Relaxed structures: CaNbRh

In CaNbRh, one Ca atom in 8 was replaced by Zr or Ba. All runs used one cell of 24 atoms, in which the atoms and the lattice relaxed.

CaNbRh (P4/nmm), relaxed in r2SCAN (VASP):
{"group": "P4/nmm", "origin": 2, "cell": {"a": 3.229, "c": 12.37}, "sites": [["Ca", "2c", 0.25, 0.25, 0.145], ["Nb", "2c", 0.25, 0.25, 0.4249], ["Rh", "2c", 0.25, 0.25, 0.6878]]}

CaNbRh (P4/nmm), relaxed in PBEsol (VASP):
{"group": "P4/nmm", "origin": 2, "cell": {"a": 3.2, "c": 12.225}, "sites": [["Ca", "2c", 0.25, 0.25, 0.1441], ["Nb", "2c", 0.25, 0.25, 0.4253], ["Rh", "2c", 0.25, 0.25, 0.6887]]}

CaNbRh (P4/nmm), relaxed in SOGGA (VASP):
{"group": "P4/nmm", "origin": 2, "cell": {"a": 3.191, "c": 12.22}, "sites": [["Ca", "2c", 0.25, 0.25, 0.144], ["Nb", "2c", 0.25, 0.25, 0.4256], ["Rh", "2c", 0.25, 0.25, 0.6884]]}

Zr substituting for Ca in CaNbRh (P4/nmm), 1 in 8, relaxed in r2SCAN (VASP):
{"group": "I4mm", "cell": {"a": 6.422, "c": 24.501}, "sites": [["Ca", "2a", 0, 0, 0.5734], ["Ca", "4b", 0, 0.5, 0.0659], ["Ca", "8c", 0.2479, 0.2479, 0.9306], ["Nb", "2a", 0, 0, 0.2152], ["Nb", "2a", 0, 0, 0.7109], ["Nb", "4b", 0, 0.5, 0.2114], ["Nb", "8c", 0.2491, 0.2491, 0.7878], ["Rh", "2a", 0, 0, 0.345], ["Rh", "2a", 0, 0, 0.8447], ["Rh", "4b", 0, 0.5, 0.3451], ["Rh", "8c", 0.2389, 0.2389, 0.153], ["Zr", "2a", 0, 0, 0.0803]]}

Zr substituting for Ca in CaNbRh (P4/nmm), 1 in 8, relaxed in PBEsol (VASP):
{"group": "I4mm", "cell": {"a": 6.364, "c": 24.22}, "sites": [["Ca", "2a", 0, 0, 0.5725], ["Ca", "4b", 0, 0.5, 0.0655], ["Ca", "8c", 0.2477, 0.2477, 0.9313], ["Nb", "2a", 0, 0, 0.2154], ["Nb", "2a", 0, 0, 0.7105], ["Nb", "4b", 0, 0.5, 0.2114], ["Nb", "8c", 0.249, 0.249, 0.7877], ["Rh", "2a", 0, 0, 0.3457], ["Rh", "2a", 0, 0, 0.8454], ["Rh", "4b", 0, 0.5, 0.3457], ["Rh", "8c", 0.2394, 0.2394, 0.1525], ["Zr", "2a", 0, 0, 0.0792]]}

Zr substituting for Ca in CaNbRh (P4/nmm), 1 in 8, relaxed in SOGGA (VASP):
{"group": "I4mm", "cell": {"a": 6.345, "c": 24.222}, "sites": [["Ca", "2a", 0, 0, 0.5725], ["Ca", "4b", 0, 0.5, 0.0655], ["Ca", "8c", 0.2478, 0.2478, 0.9312], ["Nb", "2a", 0, 0, 0.2154], ["Nb", "2a", 0, 0, 0.7107], ["Nb", "4b", 0, 0.5, 0.2116], ["Nb", "8c", 0.249, 0.249, 0.7876], ["Rh", "2a", 0, 0, 0.3454], ["Rh", "2a", 0, 0, 0.8452], ["Rh", "4b", 0, 0.5, 0.3455], ["Rh", "8c", 0.2395, 0.2395, 0.1527], ["Zr", "2a", 0, 0, 0.0795]]}

Ba substituting for Ca in CaNbRh (P4/nmm), 1 in 8, relaxed in r2SCAN (VASP):
{"group": "I4mm", "cell": {"a": 6.48, "c": 25.052}, "sites": [["Ba", "2a", 0, 0, 0.0563], ["Ca", "2a", 0, 0, 0.5715], ["Ca", "4b", 0, 0.5, 0.0805], ["Ca", "8c", 0.2467, 0.2467, 0.4248], ["Nb", "2a", 0, 0, 0.2132], ["Nb", "2a", 0, 0, 0.7134], ["Nb", "4b", 0, 0.5, 0.2144], ["Nb", "8c", 0.2498, 0.2498, 0.7874], ["Rh", "2a", 0, 0, 0.3425], ["Rh", "2a", 0, 0, 0.8447], ["Rh", "4b", 0, 0.5, 0.3422], ["Rh", "8c", 0.2492, 0.2492, 0.6589]]}

Ba substituting for Ca in CaNbRh (P4/nmm), 1 in 8, relaxed in PBEsol (VASP):
{"group": "I4mm", "cell": {"a": 6.422, "c": 24.679}, "sites": [["Ba", "2a", 0, 0, 0.0569], ["Ca", "2a", 0, 0, 0.5711], ["Ca", "4b", 0, 0.5, 0.0784], ["Ca", "8c", 0.2471, 0.2471, 0.426], ["Nb", "2a", 0, 0, 0.2134], ["Nb", "2a", 0, 0, 0.7133], ["Nb", "4b", 0, 0.5, 0.2143], ["Nb", "8c", 0.2497, 0.2497, 0.7873], ["Rh", "2a", 0, 0, 0.3434], ["Rh", "2a", 0, 0, 0.8452], ["Rh", "4b", 0, 0.5, 0.343], ["Rh", "8c", 0.2497, 0.2497, 0.658]]}

Ba substituting for Ca in CaNbRh (P4/nmm), 1 in 8, relaxed in SOGGA (VASP):
{"group": "I4mm", "cell": {"a": 6.401, "c": 24.654}, "sites": [["Ba", "2a", 0, 0, 0.0576], ["Ca", "2a", 0, 0, 0.571], ["Ca", "4b", 0, 0.5, 0.0781], ["Ca", "8c", 0.2472, 0.2472, 0.4262], ["Nb", "2a", 0, 0, 0.2137], ["Nb", "2a", 0, 0, 0.7133], ["Nb", "4b", 0, 0.5, 0.2143], ["Nb", "8c", 0.2497, 0.2497, 0.7872], ["Rh", "2a", 0, 0, 0.3432], ["Rh", "2a", 0, 0, 0.8451], ["Rh", "4b", 0, 0.5, 0.343], ["Rh", "8c", 0.25, 0.25, 0.6579]]}
